FeNiSe4 (C2/m)

The starting structure is a calculated one from the Alexandria database (agm003742567).

Method
r2SCAN+rVV10: meta-GGA DFT (our DFT code), gave the structure
HSEsol: hybrid DFT (our DFT code), at the r2SCAN+rVV10 geometry
rVV10: plane-wave DFT (our DFT code), relaxed for itself

Computing times, on virtual CPUs of a shared AMD EPYC server
Method | k-points | One run
r2SCAN+rVV10 (our DFT code) | 11×7×11 | 2 min on 4 CPUs
r2SCAN+rVV10 (VASP) | 11×7×11 | not given
rVV10 (our DFT code) | 11×7×11 | 1.7 min on 2 CPUs
r2SCAN (our DFT code) | 11×7×11 | 2.7 min on 2 CPUs
rMS-RPBEl (VASP) | 11×7×11 | not given
HSEsol (our DFT code) | 6×4×6 | 2.9 min on 4 CPUs
PBEsol+DMFT (w2dynamics) | 10×6×10 | not given
One run is the wall time to compute the 6-atom cell from scratch, at fixed geometry with those k-points, plus any analysis of its bands, orbitals and charges, which differs between methods. DMFT's k-points and times are for primitive cells, which can have fewer atoms, and one run covers its bands and all the iterations of its loop.

r2SCAN+rVV10 tends to overstate a metal's moments. HSEsol is HSE06's screened hybrid on PBEsol in place of PBE. The density of states is a broadened average over interpolated bands, and can be 20% or more from the value at the Fermi level itself. Bulk FeNiSe4 was computed with parallel spins. At its relaxed geometry under rVV10, the lower of two antiparallel starts ends within 15 meV per magnetic atom, so the true order is left open. That test may not hold for r2SCAN+rVV10, which finds much larger moments.

Structure
The crystal is monoclinic, C2/m (No. 12), with a = 12.077 Å, b = 3.477 Å, c = 6.155 Å, β = 119.7°. Its sites are Fe 2d (0, 1/2, 1/2); Ni 2a (0, 0, 0); Se 4i (0.1214, 0, 0.788), 4i (0.6197, 0, 0.285).

Properties
Property | Method and value
Formation energy (eV/atom) | r2SCAN+rVV10 gives −0.286, rVV10 gives −0.236
Spin moment per atom (μB) | r2SCAN+rVV10 gives 0.26, HSEsol gives 0.37, rVV10 gives 0.23
Volume per atom (Å³) | r2SCAN+rVV10 gives 18.70, rVV10 gives 19.31
Density of states at E_F (states/eV per atom) | r2SCAN+rVV10 gives 0.52, rVV10 gives 0.69

It has no band gap in r2SCAN+rVV10, and the states at the Fermi level are mainly Se p and Fe d. The hybrid HSE06 in our DFT code has no result, as its electronic state failed the program's own checks. The hybrid HSE06 in the program VASP has no result, as it failed a test of convergence. Dynamical mean-field theory (PBEsol+DMFT in w2dynamics; U = 6.6 eV and J = 0.82 eV on Fe d; U = 8.5 eV and J = 0.93 eV on Ni d; a static U of 3 eV on Se p) describes the paramagnet at 600 K. Such results depend on U and J, and some true Mott insulators stay metals. The paramagnet is a metal whose quasiparticles are damped, so its mass enhancement is rough. It has a mass enhancement of 2.1 and unscreened d moments of up to 1.2 μB.

Stability
At 0 K, rVV10 finds no imaginary vibration at the zone centre.